Relaxed structures: NbTa5IrPt

Biaxial strain was applied to NbTa5IrPt in the (100) plane. Positive strain is tensile. The atoms and the rest of the lattice relaxed, so that the only stress is the imposed one.

NbTa5IrPt (Pmm2), -1% biaxial strain in the (100) plane, relaxed in r2SCAN (VASP):
{"group": "Pmm2", "cell": {"a": 5.114, "b": 5.194, "c": 5.085}, "sites": [["Ir", "1a", 0, 0, 0.9968], ["Nb", "1c", 0.5, 0, 0.2493], ["Pt", "1d", 0.5, 0.5, 0.5024], ["Ta", "1c", 0.5, 0, 0.7512], ["Ta", "2f", 0.2484, 0.5, 0.0008], ["Ta", "2g", 0, 0.2497, 0.4993]]}

NbTa5IrPt (Pmm2), -1% biaxial strain in the (100) plane, relaxed in PBE (VASP):
{"group": "Pmm2", "cell": {"a": 5.135, "b": 5.215, "c": 5.105}, "sites": [["Ir", "1a", 0, 0, 0.9968], ["Nb", "1c", 0.5, 0, 0.2493], ["Pt", "1d", 0.5, 0.5, 0.5024], ["Ta", "1c", 0.5, 0, 0.7512], ["Ta", "2f", 0.2484, 0.5, 0.0009], ["Ta", "2g", 0, 0.2496, 0.4992]]}

NbTa5IrPt (Pmm2), +1% biaxial strain in the (100) plane, relaxed in r2SCAN (VASP):
{"group": "Pmm2", "cell": {"a": 5.138, "b": 5.217, "c": 5.188}, "sites": [["Ir", "1a", 0, 0, 0.0039], ["Nb", "1b", 0, 0.5, 0.7515], ["Pt", "1d", 0.5, 0.5, 0.4967], ["Ta", "1b", 0, 0.5, 0.2488], ["Ta", "2e", 0.2495, 0, 0.5008], ["Ta", "2h", 0.5, 0.2485, 0.9988]]}

NbTa5IrPt (Pmm2), +1% biaxial strain in the (100) plane, relaxed in PBE (VASP):
{"group": "Pmm2", "cell": {"a": 5.159, "b": 5.239, "c": 5.209}, "sites": [["Ir", "1a", 0, 0, 0.0039], ["Nb", "1b", 0, 0.5, 0.7516], ["Pt", "1d", 0.5, 0.5, 0.4968], ["Ta", "1b", 0, 0.5, 0.2487], ["Ta", "2e", 0.2494, 0, 0.5009], ["Ta", "2h", 0.5, 0.2486, 0.9987]]}

NbTa5IrPt (Pmm2), +2% biaxial strain in the (100) plane, relaxed in r2SCAN (VASP):
{"group": "Pmm2", "cell": {"a": 5.111, "b": 5.269, "c": 5.24}, "sites": [["Ir", "1a", 0, 0, 0.0041], ["Nb", "1b", 0, 0.5, 0.752], ["Pt", "1d", 0.5, 0.5, 0.4962], ["Ta", "1b", 0, 0.5, 0.2489], ["Ta", "2e", 0.2493, 0, 0.5008], ["Ta", "2h", 0.5, 0.2486, 0.9986]]}

NbTa5IrPt (Pmm2), +2% biaxial strain in the (100) plane, relaxed in PBE (VASP):
{"group": "Pmm2", "cell": {"a": 5.133, "b": 5.291, "c": 5.26}, "sites": [["Ir", "1a", 0, 0, 0.0042], ["Nb", "1b", 0, 0.5, 0.7521], ["Pt", "1d", 0.5, 0.5, 0.4963], ["Ta", "1b", 0, 0.5, 0.2487], ["Ta", "2e", 0.2494, 0, 0.5009], ["Ta", "2h", 0.5, 0.2486, 0.9984]]}

NbTa5IrPt (Pmm2), +2% biaxial strain in the (100) plane, other dimensions held, relaxed in r2SCAN (VASP):
{"group": "Pmm2", "cell": {"a": 5.166, "b": 5.269, "c": 5.24}, "sites": [["Ir", "1a", 0, 0, 0.004], ["Nb", "1b", 0, 0.5, 0.7516], ["Pt", "1d", 0.5, 0.5, 0.4965], ["Ta", "1b", 0, 0.5, 0.2488], ["Ta", "2e", 0.2494, 0, 0.5007], ["Ta", "2h", 0.5, 0.2485, 0.9988]]}

NbTa5IrPt (Pmm2), +2% biaxial strain in the (100) plane, other dimensions held, relaxed in PBE (VASP):
{"group": "Pmm2", "cell": {"a": 5.187, "b": 5.291, "c": 5.26}, "sites": [["Ir", "1a", 0, 0, 0.0042], ["Nb", "1b", 0, 0.5, 0.7517], ["Pt", "1d", 0.5, 0.5, 0.4964], ["Ta", "1b", 0, 0.5, 0.2486], ["Ta", "2e", 0.2494, 0, 0.5009], ["Ta", "2h", 0.5, 0.2485, 0.9986]]}
